Relaxed structures: Mg2As2O7

In Mg2As2O7, every As atom was replaced by P, Sb or Bi. Each began in the structure of Mg2As2O7, and the atoms and the lattice relaxed within its symmetry.

Mg2As2O7 (C2/m), relaxed in LAK (VASP):
{"group": "C2/m", "cell": {"a": 6.616, "b": 8.528, "c": 4.801, "beta": 103.82}, "sites": [["As", "4i", 0.2331, 0, 0.9017], ["Mg", "4h", 0, 0.3113, 0.5], ["O", "2a", 0, 0, 0], ["O", "4i", 0.0969, 0.5, 0.773], ["O", "8j", 0.2327, 0.165, 0.708]]}

Mg2P2O7 (C2/m), relaxed in LAK (VASP):
{"group": "C2/m", "cell": {"a": 6.472, "b": 8.273, "c": 4.504, "beta": 103.84}, "sites": [["Mg", "4h", 0, 0.3123, 0.5], ["O", "2a", 0, 0, 0], ["O", "4i", 0.1195, 0.5, 0.7867], ["O", "8j", 0.2252, 0.1524, 0.72], ["P", "4i", 0.2186, 0, 0.9068]]}

Mg2Sb2O7 (C2/m), relaxed in LAK (VASP):
{"group": "C2/m", "cell": {"a": 6.438, "b": 9.12, "c": 5.222, "beta": 100.11}, "sites": [["Mg", "4h", 0, 0.3028, 0.5], ["O", "2a", 0, 0, 0], ["O", "4i", 0.0659, 0.5, 0.7745], ["O", "8j", 0.2336, 0.1777, 0.6952], ["Sb", "4i", 0.2405, 0.5, 0.1205]]}

Mg2Bi2O7 (C2/m), unstable to distortion according to a learned potential, relaxed in PBEsol (VASP):
{"group": "C2/m", "cell": {"a": 6.823, "b": 9.156, "c": 5.324, "beta": 101.7}, "sites": [["Bi", "4i", 0.242, 0.5, 0.1217], ["Mg", "4h", 0, 0.3089, 0.5], ["O", "2a", 0, 0, 0], ["O", "4i", 0.0592, 0.5, 0.7554], ["O", "8j", 0.2387, 0.1899, 0.6896]]}

Mg2Bi2O7 (C2/m), unstable to distortion according to a learned potential, relaxed in LAK (VASP):
{"group": "C2/m", "cell": {"a": 6.915, "b": 9.078, "c": 5.376, "beta": 102.77}, "sites": [["Bi", "4i", 0.2444, 0.5, 0.1173], ["Mg", "4h", 0, 0.3108, 0.5], ["O", "2a", 0, 0, 0], ["O", "4i", 0.0552, 0.5, 0.7551], ["O", "8j", 0.2356, 0.1916, 0.6919]]}

Mg2P2O7 (C2/m), held on the lattice of Mg2As2O7, relaxed in r2SCAN (VASP):
{"group": "C2/m", "cell": {"a": 6.529, "b": 8.537, "c": 4.783, "beta": 103.18}, "sites": [["Mg", "4h", 0, 0.3139, 0.5], ["O", "2a", 0, 0, 0], ["O", "4i", 0.1238, 0.5, 0.798], ["O", "8j", 0.2239, 0.148, 0.7271], ["P", "4i", 0.2183, 0, 0.9084]]}

Mg2P2O7 (C2/m), held on the lattice of Mg2As2O7, relaxed in PBEsol (VASP):
{"group": "C2/m", "cell": {"a": 6.474, "b": 8.614, "c": 4.801, "beta": 102.49}, "sites": [["Mg", "4h", 0, 0.3144, 0.5], ["O", "2a", 0, 0, 0], ["O", "4i", 0.1219, 0.5, 0.7983], ["O", "8j", 0.227, 0.1482, 0.7252], ["P", "4i", 0.2215, 0, 0.9069]]}

Mg2P2O7 (C2/m), held on the lattice of Mg2As2O7, relaxed in LAK (VASP):
{"group": "C2/m", "cell": {"a": 6.615, "b": 8.528, "c": 4.801, "beta": 103.81}, "sites": [["Mg", "4h", 0, 0.3132, 0.5], ["O", "2a", 0, 0, 0], ["O", "4i", 0.1249, 0.5, 0.7971], ["O", "8j", 0.2208, 0.1483, 0.7281], ["P", "4i", 0.2157, 0, 0.9094]]}
